Relaxed structures: WSeTe

In WSeTe, a fraction x of the Se atoms was replaced by S. Every composition used one cell of 12 atoms with 4 of these sites, and the atoms and the lattice relaxed.

W4Se3STe4 (Cm), relaxed in rVV10:
{"group": "Cm", "cell": {"a": 11.897, "b": 6.905, "c": 8.301, "beta": 121.79}, "sites": [["S", "2a", 0.2555, 0, 0.7896], ["Se", "2a", 0.2477, 0.5, 0.7661], ["Se", "4b", 0.1664, 0.2496, 0.2284], ["Te", "2a", 0.434, 0.5, 0.269], ["Te", "2a", 0.4353, 0, 0.2753], ["Te", "4b", 0.4828, 0.2502, 0.7273], ["W", "2a", 0.1667, 0.5, 0.9986], ["W", "2a", 0.1689, 0, 0.9984], ["W", "4b", 0.4141, 0.2457, 0.9978]]}

W4Se3STe4 (Cm), relaxed in HSE06+D3(BJ):
{"group": "Cm", "cell": {"a": 11.475, "b": 6.651, "c": 7.827, "beta": 121.66}, "sites": [["S", "2a", 0.253, 0, 0.7776], ["Se", "2a", 0.2459, 0.5, 0.7546], ["Se", "4b", 0.168, 0.2498, 0.24], ["Te", "2a", 0.4359, 0.5, 0.2795], ["Te", "2a", 0.4359, 0, 0.2837], ["Te", "4b", 0.482, 0.25, 0.7178], ["W", "2a", 0.1673, 0.5, 0.9994], ["W", "2a", 0.1685, 0, 0.999], ["W", "4b", 0.4141, 0.2466, 0.9973]]}

W2SeSTe2 (P1), relaxed in rVV10:
12
Lattice="-5.8982 3.4337 -0.2173 5.8973 3.4318 0.2131 1.7163 -3.4287 -7.0111" pbc="T T T"
W -0.241 -0.02 -7.08
W 2.686 -1.685 -6.972
W 5.632 0.027 -6.868
S 0.683 -1.714 -5.583
Se 0.684 1.724 -5.42
Te -2.305 0.008 -5.235
Te 3.605 0.003 -4.978
Te -0.911 1.714 -1.992
Se -3.876 3.439 -1.775
Te 4.988 1.715 -1.737
S 2.026 3.425 -1.394
W 1.004 5.121 0.033

W2SeSTe2 (P1), relaxed in HSE06+D3(BJ):
12
Lattice="-5.6964 3.309 -0.1566 5.6962 3.3082 0.1532 1.7163 -3.3051 -6.6298" pbc="T T T"
W -0.181 -0.012 -6.675
W 2.657 -1.629 -6.603
W 5.502 0.019 -6.523
S 0.732 -1.65 -5.194
Se 0.739 1.66 -5.041
Te -2.159 0.006 -4.851
Te 3.556 0.003 -4.671
Te -0.898 1.654 -1.928
Te 4.807 1.653 -1.749
Se -3.759 3.314 -1.721
S 1.946 3.301 -1.413
W 0.97 4.94 0.021

W4SeS3Te4 (Cm), relaxed in rVV10:
{"group": "Cm", "cell": {"a": 11.709, "b": 6.829, "c": 8.4, "beta": 122.76}, "sites": [["S", "2a", 0.4124, 0, 0.2049], ["S", "4b", 0.0016, 0.249, 0.7899], ["Se", "2a", 0.4206, 0.5, 0.2281], ["Te", "2a", 0.2246, 0, 0.72], ["Te", "2a", 0.2261, 0.5, 0.7249], ["Te", "4b", 0.1922, 0.2498, 0.2769], ["W", "2a", 0.1626, 0.5, 0.9975], ["W", "2a", 0.1659, 0, 0.9984], ["W", "4b", 0.4174, 0.2468, 0.9983]]}

W4SeS3Te4 (Cm), relaxed in HSE06+D3(BJ):
{"group": "Cm", "cell": {"a": 11.318, "b": 6.588, "c": 7.913, "beta": 122.37}, "sites": [["S", "2a", 0.4137, 0, 0.2163], ["S", "4b", 0.0001, 0.2489, 0.7784], ["Se", "2a", 0.4211, 0.5, 0.2393], ["Te", "2a", 0.2259, 0, 0.7126], ["Te", "2a", 0.226, 0.5, 0.7155], ["Te", "4b", 0.1921, 0.2498, 0.2853], ["W", "2a", 0.1626, 0.5, 0.9969], ["W", "2a", 0.1656, 0, 0.998], ["W", "4b", 0.4176, 0.2479, 0.999]]}

WSTe (Pm), relaxed in r2SCAN+D3(BJ):
{"group": "Pm", "cell": {"a": 5.721, "b": 3.341, "c": 7.119, "beta": 99.57}, "sites": [["S", "1a", 0.7088, 0, 0.2058], ["S", "1b", 0.1231, 0.5, 0.794], ["Te", "1a", 0.6112, 0, 0.7234], ["Te", "1b", 0.2233, 0.5, 0.2756], ["W", "1a", 0.3336, 0, 0.9998], ["W", "1b", 0.8325, 0.5, 0.9994]]}

WSTe (Pm), relaxed in rVV10:
{"group": "Pm", "cell": {"a": 5.803, "b": 3.397, "c": 7.141, "beta": 99.08}, "sites": [["S", "1a", 0.7066, 0, 0.2076], ["S", "1b", 0.1253, 0.5, 0.7922], ["Te", "1a", 0.6143, 0, 0.719], ["Te", "1b", 0.2206, 0.5, 0.28], ["W", "1a", 0.3336, 0, 0.9997], ["W", "1b", 0.8323, 0.5, 0.9995]]}

WSTe (Pm), relaxed in HSE06+D3(BJ):
{"group": "Pm", "cell": {"a": 5.616, "b": 3.279, "c": 6.806, "beta": 100.88}, "sites": [["S", "1a", 0.7165, 0, 0.2188], ["S", "1b", 0.1151, 0.5, 0.7813], ["Te", "1a", 0.6037, 0, 0.7111], ["Te", "1b", 0.2315, 0.5, 0.2877], ["W", "1a", 0.3338, 0, 0.9993], ["W", "1b", 0.8321, 0.5, 0.9998]]}
